Relaxed structures: Sr2AlTaO6

A uniaxial stress strained Sr2AlTaO6 along [010]. Positive strain is tensile. Indices refer to the conventional cell of the ordered crystal (C2/m). On the cubic axes of the simpler crystal in which Al and Ta aren't told apart, [010] is of the type <110>. The atoms and the rest of the lattice relaxed, so that the only stress is the imposed one.

Sr2AlTaO6 (C2/m), -1.5% uniaxial strain along [010], relaxed in PBEsol (GPAW):
{"group": "C2/m", "cell": {"a": 9.567, "b": 5.422, "c": 5.527, "beta": 125.26}, "sites": [["Al", "2a", 0, 0, 0], ["O", "4i", 0.2463, 0, 0.2692], ["O", "8j", 0.0115, 0.2452, 0.7661], ["Sr", "4i", 0.2487, 0.5, 0.2487], ["Ta", "2d", 0, 0.5, 0.5]]}

Sr2AlTaO6 (C2/m), +1.5% uniaxial strain along [010], relaxed in PBEsol (GPAW):
{"group": "C2/m", "cell": {"a": 9.502, "b": 5.587, "c": 5.491, "beta": 125.3}, "sites": [["Al", "2a", 0, 0, 0], ["O", "4i", 0.2451, 0, 0.2393], ["O", "8j", 0.0029, 0.2464, 0.2491], ["Sr", "4i", 0.249, 0, 0.7489], ["Ta", "2d", 0, 0.5, 0.5]]}

Sr2AlTaO6 (C2/m), +3% uniaxial strain along [010], relaxed in PBEsol (GPAW):
{"group": "C2/m", "cell": {"a": 9.469, "b": 5.67, "c": 5.478, "beta": 125.34}, "sites": [["Al", "2a", 0, 0, 0], ["O", "4i", 0.2445, 0, 0.2395], ["O", "8j", 0.0026, 0.2473, 0.2492], ["Sr", "4i", 0.248, 0, 0.7479], ["Ta", "2d", 0, 0.5, 0.5]]}

Sr2AlTaO6 (C2/m), +3% uniaxial strain along [010], other dimensions held, relaxed in PBEsol (GPAW):
{"group": "C2/m", "cell": {"a": 9.535, "b": 5.67, "c": 5.505, "beta": 125.27}, "sites": [["Al", "2a", 0, 0, 0], ["O", "4i", 0.2452, 0, 0.2494], ["O", "8j", 0.0021, 0.2474, 0.7553], ["Sr", "4i", 0.2483, 0, 0.7484], ["Ta", "2d", 0, 0.5, 0.5]]}
